CoCu2 (I4/mmm)

The starting structure is that of Cu (Fm-3m), with 1/3 of the Cu replaced by Co in one ordered arrangement.

Method
GPAW relaxed the cell in PBE, with GPAW's PBE PAW data sets, plane waves to 650 eV, Gaussian smearing of 0.1 eV. A copy was also relaxed with the machine-learned potential SevenNet-l3i5.

Computing times, on virtual CPUs of a shared server
Method | k-points | One run
PBE (GPAW) | 14×14×14 | 5.2 min on 6 CPUs
SevenNet-l3i5 | n/a | under 1 s on 1 CPU
One run is the wall time to compute the 3-atom cell from scratch, at fixed geometry with those k-points, plus any analysis of its bands, orbitals and charges, which differs between methods.

The density of states is a broadened average over interpolated bands, and can be 20% or more from the value at the Fermi level itself. The Fermi velocity is from interpolated bands, which at times puts it 10 to 20% too low. Bulk CoCu2 was computed with parallel spins. At its relaxed geometry under PBE, the lower of two antiparallel starts ends within 15 meV per magnetic atom, so the true order is left open.

Structure
data_CoCu2
_symmetry_space_group_name_H-M 'I4/mmm'
_symmetry_Int_Tables_number 139
_cell_length_a 2.497
_cell_length_b 2.497
_cell_length_c 11.246
_cell_angle_alpha 90
_cell_angle_beta 90
_cell_angle_gamma 90
loop_
_atom_site_label
_atom_site_fract_x
_atom_site_fract_y
_atom_site_fract_z
Co1 0 0 0.5
Cu1 0 0 0.1654

Properties
Property | PBE | SevenNet-l3i5
Formation energy (eV/atom) | 0.126 | 0.100
Spin moment per atom (μB) | 0.54 | n/a
Volume per atom (Å³) | 11.69 | 11.61
Bulk modulus (GPa) | n/a | 188
Density of states at E_F (states/eV per atom) | 0.81 | n/a
Shear modulus (GPa) | n/a | 52
Debye temperature from elasticity (K) | n/a | 361
Highest phonon at Γ (cm⁻¹) | n/a | 308
Mean Fermi velocity (10⁵ m/s) | 3.6 | n/a

It has no band gap in PBE, and the states at the Fermi level are mainly Co d and Cu d. The force field MEAM disagrees on the highest TO phonon at Γ, giving 213 cm⁻¹.

Stability
At 0 K, PBE in the program VASP finds no imaginary vibration at the zone centre. In PBE it is unstable against its elements.